Tetragonal MnFe6PtNi2 from first principles

The starting structure is that of Fe3Ni2 (P4/mmm), with 1/4 of the Ni replaced by Pt and 1/4 of the Ni replaced by Mn in one ordered arrangement.

Structure relaxed by r2SCAN in our DFT code. Also run on that structure: v2-sregTM (VASP). Relaxed separately: the machine-learned potential SevenNet-0 and the hybrid HSE06 (our DFT code).

Computing times, on virtual CPUs of a shared AMD EPYC server
Method | k-points | One run
r2SCAN (our DFT code) | 12×12×2 | 3.2 min on 2 CPUs
r2SCAN (VASP) | 12×12×2 | not given
v2-sregTM (VASP) | 12×12×2 | not given
r2SCAN (our DFT code, second run) | 12×12×2 | 3 min on 1 CPU
HSE06 (our DFT code) | 11×11×2 | 1.8 min on 12 CPUs
SevenNet-0 | n/a | under 1 s on 1 CPU
PBEsol+DMFT (w2dynamics) | 14×14×2 | not given
One run is the wall time to compute the 10-atom cell from scratch, at fixed geometry with those k-points, plus any analysis of its bands, orbitals and charges, which differs between methods. DMFT's k-points and times are for primitive cells, which can have fewer atoms, and one run covers its bands and all the iterations of its loop.

r2SCAN tends to overstate a metal's moments. The formation energy's elemental references include antiferromagnetic fcc Mn. HSE06 tends to make a metal's bands too wide and its moments too large, so a GGA is often nearer to measurement. v2-sregTM is a simplified and regularised form of Tao and Mo's meta-GGA. The density of states is a broadened average over interpolated bands, and can be 20% or more from the value at the Fermi level itself. The spins were started parallel, and another order may lie lower. The k-mesh alone can make changes of about 3% in the density of states, so its trend here is hardly resolved.

data_MnFe6PtNi2
_symmetry_space_group_name_H-M 'P4mm'
_symmetry_Int_Tables_number 99
_cell_length_a 2.668
_cell_length_b 2.668
_cell_length_c 17.448
_cell_angle_alpha 90
_cell_angle_beta 90
_cell_angle_gamma 90
loop_
_atom_site_label
_atom_site_fract_x
_atom_site_fract_y
_atom_site_fract_z
Mn1 0.5 0.5 0.8091
Fe1 0 0 0.9145
Fe2 0 0 0.1064
Fe3 0 0 0.2938
Fe4 0 0 0.4843
Fe5 0 0 0.7017
Fe6 0.5 0.5 0.0114
Ni1 0.5 0.5 0.1971
Ni2 0.5 0.5 0.3886
Pt1 0.5 0.5 0.5931

At 0 K, PBEsol in our DFT code finds no imaginary vibration at the zone centre.

Property | r2SCAN | SevenNet-0 | v2-sregTM | HSE06
Formation energy (eV/atom) | −0.043 | −0.021 | n/a | −0.143
Bulk modulus (GPa) | n/a | 163 | n/a | n/a
Density of states within 0.4 eV of E_F (states/eV per atom) | 0.74 | n/a | 0.93 | 0.42

Local-orbital PBEsol in the program CP2K has no result, as it didn't converge within the allowed steps.